Relaxed structures: TaNb2Mo3

Films of TaNb2Mo3 with (010) faces were cut to different thicknesses. Each has the bulk's composition, and bare surfaces. Indices refer to the conventional cell of the ordered crystal (Cmmm). The in-plane lattice was held at the bulk's, and all atoms relaxed.

TaNb2Mo3 (Cmmm), relaxed in PBEsol:
{"group": "Cmmm", "cell": {"a": 3.193, "b": 4.58, "c": 13.378}, "sites": [["Mo", "2a", 0, 0, 0], ["Mo", "4k", 0, 0, 0.3336], ["Nb", "4l", 0, 0.5, 0.1667], ["Ta", "2c", 0, 0.5, 0.5]]}

TaNb2Mo3 (Cmmm), relaxed in r2SCAN+rVV10:
{"group": "Cmmm", "cell": {"a": 3.208, "b": 4.619, "c": 13.395}, "sites": [["Mo", "2a", 0, 0, 0], ["Mo", "4k", 0, 0, 0.3339], ["Nb", "4l", 0, 0.5, 0.1669], ["Ta", "2c", 0, 0.5, 0.5]]}

The (010) surface of TaNb2Mo3 (Cmmm), 4.6 Å film, relaxed in r2SCAN:
12
Lattice="13.418 0 0 0 3.2156 0 0 0 15.2898" pbc="T T F"
Nb 2.115 0 6.478
Ta 6.709 0 6.507
Nb 11.303 0 6.478
Mo 0 1.608 6.551
Mo 4.44 1.608 6.69
Mo 8.978 1.608 6.69
Mo 4.44 0 8.6
Mo 8.978 0 8.6
Mo 0 0 8.739
Nb 2.115 1.608 8.811
Ta 6.709 1.608 8.783
Nb 11.303 1.608 8.811

The (010) surface of TaNb2Mo3 (Cmmm), 4.6 Å film, relaxed in PBEsol:
12
Lattice="13.3778 0 0 0 3.1929 0 0 0 15.2898" pbc="T T F"
Nb 2.159 0 6.493
Ta 6.689 0 6.517
Nb 11.219 0 6.493
Mo 0 1.596 6.609
Mo 4.431 1.596 6.682
Mo 8.946 1.596 6.682
Mo 4.431 0 8.608
Mo 8.946 0 8.608
Mo 0 0 8.681
Nb 2.159 1.596 8.797
Ta 6.689 1.596 8.773
Nb 11.219 1.596 8.797

The (010) surface of TaNb2Mo3 (Cmmm), 4.6 Å film, relaxed in r2SCAN+rVV10:
12
Lattice="13.3972 0 0 0 3.2074 0 0 0 15.2898" pbc="T T F"
Nb 2.121 0 6.476
Ta 6.699 0 6.505
Nb 11.277 0 6.476
Mo 0 1.604 6.558
Mo 4.434 1.604 6.686
Mo 8.963 1.604 6.686
Mo 4.434 0 8.603
Mo 8.963 0 8.603
Mo 0 0 8.731
Nb 2.121 1.604 8.814
Ta 6.699 1.604 8.784
Nb 11.277 1.604 8.814

The (010) surface of TaNb2Mo3 (Cmmm), 6.9 Å film, relaxed in r2SCAN:
18
Lattice="13.418 0 0 0 3.2156 0 0 0 17.5795" pbc="T T F"
Nb 2.249 0 6.432
Ta 6.709 0 6.444
Nb 11.169 0 6.432
Mo 0 1.608 6.63
Mo 4.477 1.608 6.594
Mo 8.941 1.608 6.594
Mo 0 0 8.79
Mo 4.476 0 8.79
Mo 8.942 0 8.79
Nb 2.249 1.608 8.79
Ta 6.709 1.608 8.79
Nb 11.169 1.608 8.79
Mo 0 1.608 10.949
Mo 4.477 1.608 10.986
Mo 8.941 1.608 10.986
Nb 2.249 0 11.148
Ta 6.709 0 11.135
Nb 11.169 0 11.148

The (010) surface of TaNb2Mo3 (Cmmm), 6.9 Å film, relaxed in PBEsol:
18
Lattice="13.3778 0 0 0 3.1929 0 0 0 17.5795" pbc="T T F"
Nb 2.24 0 6.468
Ta 6.689 0 6.468
Nb 11.138 0 6.468
Mo 0 1.596 6.647
Mo 4.463 1.596 6.617
Mo 8.915 1.596 6.617
Mo 0 0 8.79
Mo 4.462 0 8.79
Mo 8.916 0 8.79
Nb 2.24 1.596 8.79
Ta 6.689 1.596 8.79
Nb 11.138 1.596 8.79
Mo 0 1.596 10.933
Mo 4.463 1.596 10.962
Mo 8.915 1.596 10.962
Nb 2.24 0 11.112
Ta 6.689 0 11.112
Nb 11.138 0 11.112

The (010) surface of TaNb2Mo3 (Cmmm), 6.9 Å film, relaxed in r2SCAN+rVV10:
18
Lattice="13.3972 0 0 0 3.2074 0 0 0 17.5795" pbc="T T F"
Nb 2.246 0 6.434
Ta 6.699 0 6.448
Nb 11.151 0 6.434
Mo 0 1.604 6.631
Mo 4.471 1.604 6.597
Mo 8.926 1.604 6.597
Mo 0 0 8.79
Mo 4.47 0 8.79
Mo 8.928 0 8.79
Nb 2.245 1.604 8.79
Ta 6.699 1.604 8.79
Nb 11.152 1.604 8.79
Mo 0 1.604 10.948
Mo 4.471 1.604 10.983
Mo 8.926 1.604 10.983
Nb 2.246 0 11.145
Ta 6.699 0 11.131
Nb 11.151 0 11.145

The (010) surface of TaNb2Mo3 (Cmmm), 9.2 Å film, relaxed in r2SCAN:
24
Lattice="13.418 0 0 0 3.2156 0 0 0 19.8693" pbc="T T F"
Ta 6.709 0 6.445
Nb 2.252 0 6.457
Nb 11.167 0 6.457
Mo 0 1.608 6.644
Mo 4.484 1.608 6.605
Mo 8.934 1.608 6.605
Mo 0 0 8.774
Mo 4.484 0 8.772
Mo 8.934 0 8.772
Nb 2.25 1.608 8.766
Ta 6.709 1.608 8.757
Nb 11.168 1.608 8.766
Nb 2.25 0 11.104
Ta 6.709 0 11.112
Nb 11.168 0 11.104
Mo 0 1.608 11.095
Mo 4.484 1.608 11.097
Mo 8.934 1.608 11.097
Mo 0 0 13.225
Mo 4.484 0 13.264
Mo 8.934 0 13.264
Nb 2.252 1.608 13.413
Ta 6.709 1.608 13.425
Nb 11.167 1.608 13.413

The (010) surface of TaNb2Mo3 (Cmmm), 9.2 Å film, relaxed in PBEsol:
24
Lattice="13.3778 0 0 0 3.1929 0 0 0 19.8693" pbc="T T F"
Nb 2.243 0 6.505
Ta 6.689 0 6.478
Nb 11.135 0 6.505
Mo 4.467 1.596 6.642
Mo 8.911 1.596 6.642
Mo 0 1.596 6.687
Mo 0 0 8.787
Mo 4.47 0 8.781
Mo 8.908 0 8.781
Nb 2.244 1.596 8.781
Ta 6.689 1.596 8.768
Nb 11.134 1.596 8.781
Nb 2.244 0 11.088
Ta 6.689 0 11.101
Nb 11.134 0 11.088
Mo 0 1.596 11.082
Mo 4.47 1.596 11.088
Mo 8.908 1.596 11.088
Mo 0 0 13.182
Mo 4.467 0 13.227
Mo 8.911 0 13.227
Nb 2.243 1.596 13.365
Ta 6.689 1.596 13.391
Nb 11.135 1.596 13.365

The (010) surface of TaNb2Mo3 (Cmmm), 9.2 Å film, relaxed in r2SCAN+rVV10:
24
Lattice="13.3972 0 0 0 3.2074 0 0 0 19.8693" pbc="T T F"
Nb 2.246 0 6.461
Ta 6.699 0 6.451
Nb 11.152 0 6.461
Mo 0 1.604 6.646
Mo 4.476 1.604 6.611
Mo 8.921 1.604 6.611
Mo 0 0 8.779
Mo 4.477 0 8.776
Mo 8.921 0 8.776
Nb 2.245 1.604 8.769
Ta 6.699 1.604 8.761
Nb 11.152 1.604 8.769
Nb 2.245 0 11.1
Ta 6.699 0 11.108
Nb 11.152 0 11.1
Mo 0 1.604 11.09
Mo 4.477 1.604 11.093
Mo 8.921 1.604 11.093
Mo 0 0 13.224
Mo 4.476 0 13.259
Mo 8.921 0 13.259
Nb 2.246 1.604 13.408
Ta 6.699 1.604 13.418
Nb 11.152 1.604 13.408
